Relaxed structures: BiAlO3

In BiAlO3, every Bi atom was replaced by Sc, Ga or In. Each began in the structure of BiAlO3, and the atoms and the lattice relaxed within its symmetry.

ScAlO3 (R3c), relaxed in LDA (ABINIT):
{"group": "R3c", "cell": {"a": 5.011, "c": 12.947}, "sites": [["Al", "6a", 0, 0, 0.2798], ["O", "18b", 0.0146, 0.3964, 0.0421], ["Sc", "6a", 0, 0, 0.4975]]}

ScAlO3 (R3c), relaxed in HSE06 (VASP):
{"group": "R3c", "cell": {"a": 5.067, "c": 13.195}, "sites": [["Al", "6a", 0, 0, 0.2203], ["O", "18b", 0.062, 0.3474, 0.2905], ["Sc", "6a", 0, 0, 0.0045]]}

GaAlO3 (R3c), relaxed in LDA (ABINIT):
{"group": "R3c", "cell": {"a": 4.831, "c": 13.041}, "sites": [["Al", "6a", 0, 0, 0.2803], ["Ga", "6a", 0, 0, 0.4894], ["O", "18b", 0.0185, 0.3131, 0.378]]}

InAlO3 (R3c), relaxed in LDA (ABINIT):
{"group": "R3c", "cell": {"a": 5.091, "c": 13.159}, "sites": [["Al", "6a", 0, 0, 0.22], ["In", "6a", 0, 0, 0.4984], ["O", "18b", 0.0676, 0.3442, 0.2927]]}

InAlO3 (R3c), held on the lattice of BiAlO3, relaxed in LDA (ABINIT):
{"group": "R3c", "cell": {"a": 5.304, "c": 13.065}, "sites": [["Al", "6a", 0, 0, 0.2784], ["In", "6a", 0, 0, 0.0013], ["O", "18b", 0.0124, 0.3969, 0.0413]]}
